Relaxed structures: Na2CO3

Biaxial strain was applied to Na2CO3 in the (010) plane. Positive strain is tensile. The atoms and the rest of the lattice relaxed, so that the only stress is the imposed one.

Na2CO3 (C2/m), relaxed in r2SCAN (VASP):
{"group": "C2/m", "cell": {"a": 8.797, "b": 5.278, "c": 5.925, "beta": 103.26}, "sites": [["C", "4i", 0.1638, 0.5, 0.2493], ["Na", "2a", 0, 0, 0], ["Na", "2c", 0, 0, 0.5], ["Na", "4i", 0.1689, 0.5, 0.7393], ["O", "4i", 0.2125, 0, 0.833], ["O", "8j", 0.1015, 0.2886, 0.2921]]}

Na2CO3 (C2/m), -1% biaxial strain in the (010) plane, relaxed in r2SCAN (VASP):
{"group": "C2/m", "cell": {"a": 8.709, "b": 5.307, "c": 5.867, "beta": 103.28}, "sites": [["C", "4i", 0.1632, 0.5, 0.2486], ["Na", "2a", 0, 0, 0], ["Na", "2c", 0, 0, 0.5], ["Na", "4i", 0.1684, 0.5, 0.7358], ["O", "4i", 0.2128, 0, 0.8361], ["O", "8j", 0.1007, 0.2898, 0.2931]]}

Na2CO3 (C2/m), -1% biaxial strain in the (010) plane, relaxed in PBEsol (GPAW):
{"group": "C2/m", "cell": {"a": 8.752, "b": 5.317, "c": 5.964, "beta": 102.91}, "sites": [["C", "4i", 0.1634, 0.5, 0.2488], ["Na", "2a", 0, 0, 0], ["Na", "2c", 0, 0, 0.5], ["Na", "4i", 0.1684, 0.5, 0.7401], ["O", "4i", 0.2122, 0, 0.8335], ["O", "8j", 0.1008, 0.2899, 0.2914]]}

Na2CO3 (C2/m), -1% biaxial strain in the (010) plane, relaxed in PBE (SIESTA):
{"group": "C2/m", "cell": {"a": 8.864, "b": 5.369, "c": 6.093, "beta": 102.31}, "sites": [["C", "4i", 0.1634, 0.5, 0.249], ["Na", "2a", 0, 0, 0], ["Na", "2c", 0, 0, 0.5], ["Na", "4i", 0.1682, 0.5, 0.7409], ["O", "4i", 0.2106, 0, 0.8299], ["O", "8j", 0.0999, 0.2892, 0.2896]]}

Na2CO3 (C2/m), +1% biaxial strain in the (010) plane, relaxed in r2SCAN (VASP):
{"group": "C2/m", "cell": {"a": 8.885, "b": 5.25, "c": 5.986, "beta": 103.28}, "sites": [["C", "4i", 0.1643, 0.5, 0.25], ["Na", "2a", 0, 0, 0], ["Na", "2c", 0, 0, 0.5], ["Na", "4i", 0.1691, 0.5, 0.7409], ["O", "4i", 0.2122, 0, 0.8298], ["O", "8j", 0.1023, 0.2874, 0.2912]]}

Na2CO3 (C2/m), +1% biaxial strain in the (010) plane, relaxed in PBEsol (GPAW):
{"group": "C2/m", "cell": {"a": 8.929, "b": 5.258, "c": 6.084, "beta": 102.91}, "sites": [["C", "4i", 0.1642, 0.5, 0.2496], ["Na", "2a", 0, 0, 0], ["Na", "2c", 0, 0, 0.5], ["Na", "4i", 0.1705, 0.5, 0.7459], ["O", "4i", 0.2118, 0, 0.8273], ["O", "8j", 0.1019, 0.2874, 0.2887]]}

Na2CO3 (C2/m), +2% biaxial strain in the (010) plane, relaxed in r2SCAN (VASP):
{"group": "C2/m", "cell": {"a": 8.973, "b": 5.222, "c": 6.045, "beta": 103.28}, "sites": [["C", "4i", 0.1646, 0.5, 0.2503], ["Na", "2a", 0, 0, 0], ["Na", "2c", 0, 0, 0.5], ["Na", "4i", 0.1713, 0.5, 0.7461], ["O", "4i", 0.212, 0, 0.8267], ["O", "8j", 0.1027, 0.2861, 0.2895]]}

Na2CO3 (C2/m), +2% biaxial strain in the (010) plane, relaxed in PBEsol (GPAW):
{"group": "C2/m", "cell": {"a": 9.017, "b": 5.23, "c": 6.145, "beta": 102.91}, "sites": [["C", "4i", 0.1643, 0.5, 0.2498], ["Na", "2a", 0, 0, 0], ["Na", "2c", 0, 0, 0.5], ["Na", "4i", 0.1722, 0.5, 0.7489], ["O", "4i", 0.2118, 0, 0.8243], ["O", "8j", 0.1023, 0.2862, 0.2872]]}

Na2CO3 (C2/m), +2% biaxial strain in the (010) plane, other dimensions held, relaxed in r2SCAN (VASP):
{"group": "C2/m", "cell": {"a": 8.973, "b": 5.279, "c": 6.045, "beta": 103.28}, "sites": [["C", "4i", 0.164, 0.5, 0.25], ["Na", "2a", 0, 0, 0], ["Na", "2c", 0, 0, 0.5], ["Na", "4i", 0.1695, 0.5, 0.7416], ["O", "4i", 0.2127, 0, 0.8269], ["O", "8j", 0.102, 0.2882, 0.2897]]}

Na2CO3 (C2/m), +2% biaxial strain in the (010) plane, other dimensions held, relaxed in PBEsol (GPAW):
{"group": "C2/m", "cell": {"a": 9.017, "b": 5.287, "c": 6.145, "beta": 102.91}, "sites": [["C", "4i", 0.1636, 0.5, 0.2493], ["Na", "2a", 0, 0, 0], ["Na", "2c", 0, 0, 0.5], ["Na", "4i", 0.1715, 0.5, 0.7486], ["O", "4i", 0.2124, 0, 0.8244], ["O", "8j", 0.1015, 0.2882, 0.2867]]}

Na2CO3 (C2/m), +2% biaxial strain in the (010) plane, other dimensions held, relaxed in PBE (SIESTA):
{"group": "C2/m", "cell": {"a": 9.132, "b": 5.339, "c": 6.278, "beta": 102.31}, "sites": [["C", "4i", 0.1632, 0.5, 0.2492], ["Na", "2a", 0, 0, 0], ["Na", "2c", 0, 0, 0.5], ["Na", "4i", 0.1712, 0.5, 0.7492], ["O", "4i", 0.2107, 0, 0.82], ["O", "8j", 0.1001, 0.2876, 0.2842]]}
